Computed properties of Al7P6Sb (Cm)

Al7P6Sb was derived from In7P6Sb (Cm; itself made from InP by substitution) by replacing In by Al.

How was it computed?
VASP relaxed the cell in r2SCAN, with PBE PAW potentials (Al, P, Sb), a 450 eV cutoff, Gaussian smearing of 0.02 eV. That geometry also served for G0W0@HSE06 (VASP). A copy was also relaxed with PBEsol (VASP).

Computing times, on virtual CPUs of a shared AMD EPYC server
Method | k-points | One run
r2SCAN (VASP) | 7×7×2 | not given
r2SCAN (GPAW) | 7×7×2 | 14 min on 8 CPUs
PBEsol (VASP) | 7×7×2 | not given
PBE0 (VASP) | 4×4×1 | not given
HSE06 (VASP) | 4×4×1 | not given
G0W0@HSE06 (VASP) | 4×4×1 | not given
evGW0@r2SCAN (VASP) | 4×4×1 | not given
One run is the wall time to compute the 14-atom cell from scratch, at fixed geometry with those k-points, plus any analysis of its bands, orbitals and charges, which differs between methods.

The G0W0@HSE06 gap is rough, as its basis and k-mesh aren't fully converged. Spin-orbit coupling is left out of the properties listed below, though the crystal holds Sb. The formation energy's elemental references include orthorhombic P.

What does the calculation predict?
Band gap (eV): r2SCAN gives 0.87, G0W0@HSE06 gives 1.51, PBEsol gives 0.47
Formation energy (eV/atom): r2SCAN gives −0.646, PBEsol gives −0.482
Volume per atom (Å³): r2SCAN gives 21.58, PBEsol gives 21.53
Harmonic-mean hole mass (m_e): r2SCAN gives 0.36, PBEsol gives 0.34

In r2SCAN the gap is direct; the valence edge is mainly Sb p; the conduction edge is mainly Al p and P s. The self-consistent evGW0@r2SCAN in the program VASP gives a band gap of 1.49 eV.

What is known of its stability?
At 0 K, the machine-learned potential PET-OMAD-S finds no imaginary vibration in a supercell of 56 atoms.

Where are the atoms?
The crystal is monoclinic (Cm). Its primitive cell in extended XYZ format, in Å:
14
Lattice="6.5262 -1.9692 0.0041 6.5262 1.9692 0.0041 -1.1792 0 11.7524" pbc="T T T"
P 8.281 0 5.43
P 4.735 0 3.931
P 1.136 0 2.166
P 5.992 0 10.429
P 2.389 0 8.675
P 11.882 0 7.174
Al -0.958 0 11.715
Al 8.275 0 9.855
Al 4.758 0 8.383
Al 1.168 0 6.644
Al 10.658 0 5.133
Al 7.059 0 3.381
Al 3.482 0 1.933
Sb 10.697 0 0.412